Relaxed structures: CdHgZn2S4

In CdHgZn2S4, every Zn atom was replaced by Be or Ca. Each began in the structure of CdHgZn2S4, and the atoms and the lattice relaxed within its symmetry.

CdHgZn2S4 (P3m1), relaxed in PBE (our DFT code):
{"group": "P3m1", "cell": {"a": 4.013, "c": 13.299}, "sites": [["Cd", "1a", 0, 0, 0.0025], ["Hg", "1a", 0, 0, 0.5051], ["S", "1a", 0, 0, 0.1943], ["S", "1a", 0, 0, 0.6972], ["S", "1b", "1/3", "2/3", 0.4248], ["S", "1c", "2/3", "1/3", 0.9273], ["Zn", "1b", "1/3", "2/3", 0.2483], ["Zn", "1c", "2/3", "1/3", 0.7506]]}

CdHgZn2S4 (P3m1), relaxed in PBE+D3 (GPAW):
{"group": "P3m1", "cell": {"a": 3.956, "c": 13.178}, "sites": [["Cd", "1a", 0, 0, 0.0031], ["Hg", "1a", 0, 0, 0.5062], ["S", "1a", 0, 0, 0.1939], ["S", "1a", 0, 0, 0.6978], ["S", "1b", "1/3", "2/3", 0.4236], ["S", "1c", "2/3", "1/3", 0.9271], ["Zn", "1b", "1/3", "2/3", 0.2477], ["Zn", "1c", "2/3", "1/3", 0.7507]]}

CdHgBe2S4 (P3m1), relaxed in PBE (our DFT code):
{"group": "P3m1", "cell": {"a": 3.77, "c": 12.927}, "sites": [["Be", "1b", "1/3", "2/3", 0.2505], ["Be", "1c", "2/3", "1/3", 0.7528], ["Cd", "1a", 0, 0, 0.0073], ["Hg", "1a", 0, 0, 0.5115], ["S", "1a", 0, 0, 0.2011], ["S", "1a", 0, 0, 0.7042], ["S", "1b", "1/3", "2/3", 0.41], ["S", "1c", "2/3", "1/3", 0.9126]]}

CdHgBe2S4 (P3m1), relaxed in PBE+D3 (GPAW):
{"group": "P3m1", "cell": {"a": 3.734, "c": 12.854}, "sites": [["Be", "1b", "1/3", "2/3", 0.2496], ["Be", "1c", "2/3", "1/3", 0.7528], ["Cd", "1a", 0, 0, 0.0079], ["Hg", "1a", 0, 0, 0.5122], ["S", "1a", 0, 0, 0.2007], ["S", "1a", 0, 0, 0.7048], ["S", "1b", "1/3", "2/3", 0.4092], ["S", "1c", "2/3", "1/3", 0.9129]]}

CdHgBe2S4 (P3m1), relaxed in r2SCAN (our DFT code):
{"group": "P3m1", "cell": {"a": 3.745, "c": 12.884}, "sites": [["Be", "1b", "1/3", "2/3", 0.2508], ["Be", "1c", "2/3", "1/3", 0.7528], ["Cd", "1a", 0, 0, 0.0075], ["Hg", "1a", 0, 0, 0.5119], ["S", "1a", 0, 0, 0.2005], ["S", "1a", 0, 0, 0.7035], ["S", "1b", "1/3", "2/3", 0.4103], ["S", "1c", "2/3", "1/3", 0.9127]]}

CdHgCa2S4 (P3m1), relaxed in PBE+D3 (GPAW):
{"group": "P3m1", "cell": {"a": 4.308, "c": 14.017}, "sites": [["Ca", "1b", "1/3", "2/3", 0.2477], ["Ca", "1c", "2/3", "1/3", 0.7499], ["Cd", "1a", 0, 0, 0.9995], ["Hg", "1a", 0, 0, 0.5005], ["S", "1a", 0, 0, 0.1809], ["S", "1a", 0, 0, 0.6843], ["S", "1b", "1/3", "2/3", 0.4426], ["S", "1c", "2/3", "1/3", 0.9445]]}

CdHgCa2S4 (P3m1), relaxed in r2SCAN (our DFT code):
{"group": "P3m1", "cell": {"a": 4.32, "c": 14.017}, "sites": [["Ca", "1b", "1/3", "2/3", 0.248], ["Ca", "1c", "2/3", "1/3", 0.7493], ["Cd", "1a", 0, 0, 0.9994], ["Hg", "1a", 0, 0, 0.5003], ["S", "1a", 0, 0, 0.181], ["S", "1a", 0, 0, 0.6835], ["S", "1b", "1/3", "2/3", 0.4439], ["S", "1c", "2/3", "1/3", 0.9446]]}
